Relaxed structures: GeSi5N8

One point defect at a time was put into GeSi5N8: N vacancy (site 2 of 8); Si vacancy (site 1 of 5); Ge-on-Si antisite (site 2 of 5). The perfect cell has 28 atoms. Its lattice was held, and the atoms relaxed.

A neutral Ge-on-Si antisite (site 2 of 5) in GeSi5N8 (Pm), 28-atom cell, relaxed in PBE (VASP):
28
Lattice="0 -5.9099 0 7.7543 0 0.0136 -3.8654 2.9549 6.6802" pbc="T T T"
N 5.284 -2.952 0.203
N 5.284 -0.003 0.203
Si 5.279 -4.432 1.142
Si 5.228 -1.477 1.15
Si 2.284 -1.477 1.541
Ge 2.288 -4.432 1.567
N 1.448 -2.888 2.029
N 1.448 -0.067 2.029
N -1.057 -4.432 2.096
N -1.146 -1.477 2.163
N 3.874 -1.477 2.238
N 3.974 -4.432 2.273
Ge -0.244 -2.943 2.714
Ge -0.244 -0.012 2.714
Si 4.107 -1.477 3.98
Si 4.122 1.477 4
N 0.018 -2.965 4.525
N 4.933 -2.954 4.495
N 0.018 0.01 4.525
N 4.933 -0.001 4.495
N 2.503 -1.477 4.713
N 2.498 1.477 4.687
Si 1.644 -2.955 5.148
Si 1.644 0 5.148
Si -1.405 -2.961 5.52
Si -1.405 0.006 5.52
N -1.43 -1.477 6.42
N -1.434 1.477 6.478
